Crystal record: TiNb2Mo4Al (R-3m)

The starting structure is that of TiWMo2 (Fm-3m), with half of the Ti replaced by Al and W replaced by Nb in one ordered arrangement.

r2SCAN: meta-GGA DFT (our DFT code), gave the structure
HSE06: hybrid DFT (our DFT code), at the r2SCAN geometry
PBEsol: plane-wave DFT (our DFT code), relaxed for itself
PET-OMat-S: machine-learned potential, relaxed for itself

Computing times, on virtual CPUs of a shared AMD EPYC server
Method | k-points | One run
r2SCAN (our DFT code) | 10×10×10 | 70 s on 1 CPU
r2SCAN (VASP) | 10×10×10 | not given
PBEsol (our DFT code) | 10×10×10 | 54 s on 1 CPU
r2SCAN+SOC (our DFT code) | 10×10×10 | 1.9 min on 2 CPUs
SCAN+rVV10 (VASP) | 10×10×10 | not given
HSE06 (our DFT code) | 10×10×10 | 41 s on 16 CPUs
PET-OMat-S | n/a | under 1 s on 1 CPU
One run is the wall time to compute the 8-atom cell from scratch, at fixed geometry with those k-points, plus any analysis of its bands, orbitals and charges, which differs between methods.

HSE06 tends to make a metal's bands too wide and its moments too large, so a GGA is often nearer to measurement. The density of states is a broadened average over interpolated bands, and can be 20% or more from the value at the Fermi level itself.

{"space_group": "R-3m (No. 166, hexagonal axes)", "abc_angstrom": [4.505, 4.505, 21.956], "angles": [90, 90, 120], "sites": [["Al", "3a", 0, 0, 0], ["Ti", "3b", 0, 0, 0.5], ["Nb", "6c", 0, 0, 0.2531], ["Mo", "6c", 0, 0, 0.378], ["Mo", "6c", 0, 0, 0.1252]]}

Formation energy (eV/atom): r2SCAN gives −0.083, PBEsol gives −0.078, PET-OMat-S gives −0.057
Volume per atom (Å³): r2SCAN gives 16.08, PBEsol gives 15.73, PET-OMat-S gives 16.27
Bulk modulus (GPa): PBEsol gives 207, PET-OMat-S gives 182
Density of states at E_F (states/eV per atom): r2SCAN gives 0.90, HSE06 gives 0.75, PBEsol gives 0.93
Shear modulus (GPa): PBEsol gives 62, PET-OMat-S gives 48
Debye temperature from elasticity (K): PBEsol gives 362, PET-OMat-S gives 321
Highest phonon at Γ (cm⁻¹): PBEsol gives 316, PET-OMat-S gives 303

It has no band gap in r2SCAN, and the states at the Fermi level are mainly Mo d. It has none in HSE06 either.

At 0 K, PBEsol finds no imaginary vibration at the zone centre.